Computed properties of C7H5NS5 (P-1)

This crystal was modelled from C7H5NO5 (P-1) by replacing O by S.

Method
r2SCAN+D3(BJ): meta-GGA DFT (our DFT code), gave the structure
HSE06+D3(BJ): hybrid DFT (our DFT code), at the r2SCAN+D3(BJ) geometry

Computing times, on virtual CPUs of a shared AMD EPYC server
Method | k-points | One run
r2SCAN+D3(BJ) (our DFT code) | 6×4×4 | 3.9 min on 4 CPUs
r2SCAN+D4 (our DFT code) | 6×4×4 | 90 s on 2 CPUs
M06-SX (VASP) | 2×1×1 | not given
HSE06+D3(BJ) (our DFT code) | 4×2×2 | 2.1 min on 2 CPUs
One run is the wall time to compute the 36-atom cell from scratch, at fixed geometry with those k-points, plus any analysis of its bands, orbitals and charges, which differs between methods. Semilocal runs correct the energies, forces and stresses of HSE06+D3(BJ) (our DFT code) for a coarse k-mesh, and a single run's time leaves them out.

The cell's proportions changed by 127% as it relaxed. The formation energy's elemental references include diamond-cubic C and the S8 molecule. The HSE06+D3(BJ) k-mesh is coarse, which can put its gap about 0.05 eV off.

Structure
The crystal is triclinic, P-1 (No. 2), with a = 4.000 Å, b = 10.286 Å, c = 12.058 Å, α = 85.4°, β = 87.6°, γ = 85.5°. Its sites are H 2i (0.656, 0.3274, 0.5150), 2i (0.711, 0.0879, 0.5370), 2i (0.181, 0.1026, 0.8457), 2i (0.041, 0.4422, 0.2726), 2i (0.438, 0.3506, 0.0207); C 2i (0.038, 0.2928, 0.7647), 2i (0.116, 0.6437, 0.3324), 2i (0.229, 0.7219, 0.4119), 2i (0.197, 0.8560, 0.3999), 2i (0.048, 0.9193, 0.3052), 2i (0.064, 0.1544, 0.7741), 2i (0.170, 0.3575, 0.8552); N 2i (0.010, 0.0583, 0.2925); S 2i (0.188, 0.4775, 0.3673), 2i (0.816, 0.4828, 0.1360), 2i (0.670, 0.7472, 0.0336), 2i (0.301, 0.1528, 0.3358), 2i (0.694, 0.1428, 0.2212).

Properties
Band gap (eV): r2SCAN+D3(BJ) gives 1.16, HSE06+D3(BJ) gives 1.73
Formation energy (eV/atom): r2SCAN+D3(BJ) gives 0.077
Volume per atom (Å³): r2SCAN+D3(BJ) gives 13.68
Harmonic-mean electron mass (m_e): r2SCAN+D3(BJ) gives 1.555, HSE06+D3(BJ) gives 1.506

In r2SCAN+D3(BJ) the gap is indirect; the valence edge is mainly S p and C p; the conduction edge is mainly C p and S p. The machine-learned potential SevenNet-0+D3(BJ) has no result, as it relaxes the crystal to another structure.

Stability
In r2SCAN+D3(BJ) it is unstable against its elements.